Relaxed structures: Nb3VO10

In Nb3VO10, every O atom was replaced by S or Se. Each began in the structure of Nb3VO10, and the atoms and the lattice relaxed within its symmetry.

Nb3VO10 (Pm), relaxed in r2SCAN+D3(BJ) (VASP):
{"group": "Pm", "cell": {"a": 6.529, "b": 3.738, "c": 6.984, "beta": 91.66}, "sites": [["Nb", "1a", 0.2859, 0, 0.8029], ["Nb", "1b", 0.1859, 0.5, 0.3938], ["Nb", "1b", 0.7205, 0.5, 0.2019], ["O", "1a", 0.1428, 0, 0.4707], ["O", "1a", 0.3172, 0, 0.0461], ["O", "1a", 0.5767, 0, 0.6724], ["O", "1a", 0.7453, 0, 0.3031], ["O", "1a", 0.9708, 0, 0.7971], ["O", "1b", 0.0235, 0.5, 0.175], ["O", "1b", 0.2651, 0.5, 0.7078], ["O", "1b", 0.4508, 0.5, 0.3345], ["O", "1b", 0.6383, 0.5, 0.9659], ["O", "1b", 0.8622, 0.5, 0.5321], ["V", "1a", 0.8149, 0, 0.5968]]}

Nb3VS10 (Pm), relaxed in r2SCAN+D3(BJ) (VASP):
{"group": "Pm", "cell": {"a": 7.805, "b": 4.65, "c": 8.63, "beta": 91.4}, "sites": [["Nb", "1a", 0.2422, 0, 0.7814], ["Nb", "1b", 0.1842, 0.5, 0.4063], ["Nb", "1b", 0.7572, 0.5, 0.2201], ["S", "1a", 0.1233, 0, 0.4753], ["S", "1a", 0.3379, 0, 0.0158], ["S", "1a", 0.5647, 0, 0.6643], ["S", "1a", 0.7445, 0, 0.308], ["S", "1a", 0.9439, 0, 0.8247], ["S", "1b", 0.053, 0.5, 0.1602], ["S", "1b", 0.265, 0.5, 0.7015], ["S", "1b", 0.4502, 0.5, 0.3356], ["S", "1b", 0.656, 0.5, 0.9865], ["S", "1b", 0.8657, 0.5, 0.5295], ["V", "1a", 0.8121, 0, 0.5909]]}

Nb3VS10 (Pm), relaxed in rev-vdW-DF2 (VASP):
{"group": "Pm", "cell": {"a": 7.77, "b": 4.666, "c": 8.594, "beta": 91.08}, "sites": [["Nb", "1a", 0.2429, 0, 0.7822], ["Nb", "1b", 0.1833, 0.5, 0.4059], ["Nb", "1b", 0.7599, 0.5, 0.2192], ["S", "1a", 0.1212, 0, 0.4751], ["S", "1a", 0.3412, 0, 0.0186], ["S", "1a", 0.5591, 0, 0.6626], ["S", "1a", 0.7478, 0, 0.3066], ["S", "1a", 0.9409, 0, 0.8273], ["S", "1b", 0.0578, 0.5, 0.1558], ["S", "1b", 0.259, 0.5, 0.7031], ["S", "1b", 0.4545, 0.5, 0.3385], ["S", "1b", 0.6549, 0.5, 0.984], ["S", "1b", 0.8658, 0.5, 0.5293], ["V", "1a", 0.8117, 0, 0.5918]]}

Nb3VSe10 (Pm), relaxed in r2SCAN+D3(BJ) (VASP):
{"group": "Pm", "cell": {"a": 8.136, "b": 4.909, "c": 8.97, "beta": 91.42}, "sites": [["Nb", "1a", 0.243, 0, 0.7816], ["Nb", "1b", 0.1827, 0.5, 0.4063], ["Nb", "1b", 0.7621, 0.5, 0.2197], ["Se", "1a", 0.1219, 0, 0.4762], ["Se", "1a", 0.3436, 0, 0.0206], ["Se", "1a", 0.5585, 0, 0.6628], ["Se", "1a", 0.7467, 0, 0.3049], ["Se", "1a", 0.9418, 0, 0.8312], ["Se", "1b", 0.058, 0.5, 0.1522], ["Se", "1b", 0.2582, 0.5, 0.7045], ["Se", "1b", 0.4535, 0.5, 0.3383], ["Se", "1b", 0.6525, 0.5, 0.9827], ["Se", "1b", 0.8651, 0.5, 0.5276], ["V", "1a", 0.8125, 0, 0.5915]]}

Nb3VSe10 (Pm), relaxed in rev-vdW-DF2 (VASP):
{"group": "Pm", "cell": {"a": 8.092, "b": 4.939, "c": 8.914, "beta": 91.11}, "sites": [["Nb", "1a", 0.2431, 0, 0.7827], ["Nb", "1b", 0.1816, 0.5, 0.4056], ["Nb", "1b", 0.7673, 0.5, 0.2186], ["Se", "1a", 0.12, 0, 0.4753], ["Se", "1a", 0.3496, 0, 0.0241], ["Se", "1a", 0.5513, 0, 0.6592], ["Se", "1a", 0.7513, 0, 0.3029], ["Se", "1a", 0.9373, 0, 0.8353], ["Se", "1b", 0.065, 0.5, 0.1455], ["Se", "1b", 0.2495, 0.5, 0.7072], ["Se", "1b", 0.4588, 0.5, 0.3426], ["Se", "1b", 0.6492, 0.5, 0.9803], ["Se", "1b", 0.8642, 0.5, 0.528], ["V", "1a", 0.8119, 0, 0.5927]]}
